Relaxed structures: Ta2CrMn3

In Ta2CrMn3, one Ta atom in 8 was replaced by V, Mo or W. All runs used one cell of 24 atoms, in which the atoms and the lattice relaxed.

Ta2CrMn3 (R-3m), spin-polarized, relaxed in r2SCAN+rVV10 (doubtful):
{"group": "R-3m", "cell": {"a": 4.949, "c": 11.619}, "sites": [["Cr", "3a", 0, 0, 0], ["Mn", "9d", 0, 0.5, 0.5], ["Ta", "6c", 0, 0, 0.3742]]}

V substituting for Ta in Ta2CrMn3 (R-3m), 1 in 8, spin-polarized, relaxed in r2SCAN (doubtful):
{"group": "R3m", "cell": {"a": 9.909, "c": 11.588}, "sites": [["Cr", "3a", 0, 0, 0.0003], ["Cr", "9b", 0.1679, 0.3357, 0.333], ["Mn", "9b", 0.0834, 0.1667, 0.1671], ["Mn", "9b", 0.1656, 0.0828, 0.8323], ["Mn", "18c", 0.0004, 0.2497, 0.5], ["Ta", "3a", 0, 0, 0.3808], ["Ta", "9b", 0.0036, 0.5018, 0.3731], ["Ta", "9b", 0.167, 0.334, 0.9594], ["V", "3a", 0, 0, 0.6243]]}

V substituting for Ta in Ta2CrMn3 (R-3m), 1 in 8, spin-polarized, relaxed in PBEsol:
{"group": "R3m", "cell": {"a": 9.62, "c": 11.478}, "sites": [["Cr", "3a", 0, 0, 0.0002], ["Cr", "9b", 0.1679, 0.3359, 0.3329], ["Mn", "9b", 0.0832, 0.1664, 0.1669], ["Mn", "9b", 0.1654, 0.0827, 0.8316], ["Mn", "18c", 0.0005, 0.2488, 0.5005], ["Ta", "3a", 0, 0, 0.3798], ["Ta", "9b", 0.004, 0.502, 0.3731], ["Ta", "9b", 0.1669, 0.3338, 0.9588], ["V", "3a", 0, 0, 0.6269]]}

V substituting for Ta in Ta2CrMn3 (R-3m), 1 in 8, spin-polarized, relaxed in r2SCAN+rVV10 (doubtful):
{"group": "R3m", "cell": {"a": 9.869, "c": 11.548}, "sites": [["Cr", "3a", 0, 0, 0.0003], ["Cr", "9b", 0.1679, 0.3357, 0.3331], ["Mn", "9b", 0.0834, 0.1668, 0.1671], ["Mn", "9b", 0.1656, 0.0828, 0.8322], ["Mn", "18c", 0.0004, 0.2496, 0.5], ["Ta", "3a", 0, 0, 0.3806], ["Ta", "9b", 0.0037, 0.5018, 0.3732], ["Ta", "9b", 0.167, 0.334, 0.9593], ["V", "3a", 0, 0, 0.6244]]}

Mo substituting for Ta in Ta2CrMn3 (R-3m), 1 in 8, spin-polarized, relaxed in r2SCAN (doubtful):
{"group": "R3m", "cell": {"a": 9.923, "c": 11.646}, "sites": [["Cr", "3a", 0, 0, 0.0012], ["Cr", "9b", 0.1676, 0.3353, 0.333], ["Mn", "9b", 0.0834, 0.1667, 0.1669], ["Mn", "9b", 0.166, 0.083, 0.8344], ["Mn", "18c", 0.0001, 0.2502, 0.499], ["Mo", "3a", 0, 0, 0.6251], ["Ta", "3a", 0, 0, 0.379], ["Ta", "9b", 0.0031, 0.5015, 0.3736], ["Ta", "9b", 0.1671, 0.3342, 0.9591]]}

Mo substituting for Ta in Ta2CrMn3 (R-3m), 1 in 8, spin-polarized, relaxed in PBEsol:
{"group": "R3m", "cell": {"a": 9.634, "c": 11.501}, "sites": [["Cr", "3a", 0, 0, 0.9999], ["Cr", "9b", 0.1672, 0.3345, 0.3332], ["Mn", "9b", 0.0832, 0.1664, 0.1668], ["Mn", "9b", 0.1663, 0.0832, 0.833], ["Mn", "18c", 0.0004, 0.2498, 0.4999], ["Mo", "3a", 0, 0, 0.6261], ["Ta", "3a", 0, 0, 0.3785], ["Ta", "9b", 0.003, 0.5015, 0.3736], ["Ta", "9b", 0.1669, 0.3337, 0.9589]]}

Mo substituting for Ta in Ta2CrMn3 (R-3m), 1 in 8, spin-polarized, relaxed in r2SCAN+rVV10 (doubtful):
{"group": "R3m", "cell": {"a": 9.887, "c": 11.593}, "sites": [["Cr", "3a", 0, 0, 0.0013], ["Cr", "9b", 0.1676, 0.3351, 0.333], ["Mn", "9b", 0.0834, 0.1667, 0.1668], ["Mn", "9b", 0.166, 0.083, 0.8343], ["Mn", "18c", 0.0002, 0.2502, 0.4991], ["Mo", "3a", 0, 0, 0.6251], ["Ta", "3a", 0, 0, 0.3788], ["Ta", "9b", 0.003, 0.5015, 0.3735], ["Ta", "9b", 0.1671, 0.3342, 0.9591]]}

W substituting for Ta in Ta2CrMn3 (R-3m), 1 in 8, spin-polarized, relaxed in r2SCAN (doubtful):
{"group": "R3m", "cell": {"a": 9.918, "c": 11.633}, "sites": [["Cr", "3a", 0, 0, 0.001], ["Cr", "9b", 0.1677, 0.3353, 0.333], ["Mn", "9b", 0.0834, 0.1668, 0.1668], ["Mn", "9b", 0.1658, 0.0829, 0.8337], ["Mn", "18c", 0.0002, 0.2498, 0.4995], ["Ta", "3a", 0, 0, 0.3787], ["Ta", "9b", 0.0029, 0.5014, 0.3734], ["Ta", "9b", 0.1671, 0.3342, 0.9591], ["W", "3a", 0, 0, 0.6248]]}

W substituting for Ta in Ta2CrMn3 (R-3m), 1 in 8, spin-polarized, relaxed in PBEsol:
{"group": "R3m", "cell": {"a": 9.635, "c": 11.502}, "sites": [["Cr", "3a", 0, 0, 0.9998], ["Cr", "9b", 0.1673, 0.3345, 0.3332], ["Mn", "9b", 0.0833, 0.1666, 0.1667], ["Mn", "9b", 0.1662, 0.0831, 0.8327], ["Mn", "18c", 0.0004, 0.2495, 0.5001], ["Ta", "3a", 0, 0, 0.3774], ["Ta", "9b", 0.0023, 0.5012, 0.3738], ["Ta", "9b", 0.1668, 0.3335, 0.9589], ["W", "3a", 0, 0, 0.6261]]}

W substituting for Ta in Ta2CrMn3 (R-3m), 1 in 8, spin-polarized, relaxed in r2SCAN+rVV10 (doubtful):
{"group": "R3m", "cell": {"a": 9.879, "c": 11.59}, "sites": [["Cr", "3a", 0, 0, 0.001], ["Cr", "9b", 0.1676, 0.3352, 0.333], ["Mn", "9b", 0.0834, 0.1668, 0.1668], ["Mn", "9b", 0.1659, 0.0829, 0.8337], ["Mn", "18c", 0.0002, 0.2498, 0.4996], ["Ta", "3a", 0, 0, 0.3786], ["Ta", "9b", 0.0028, 0.5014, 0.3735], ["Ta", "9b", 0.1671, 0.3341, 0.959], ["W", "3a", 0, 0, 0.6248]]}
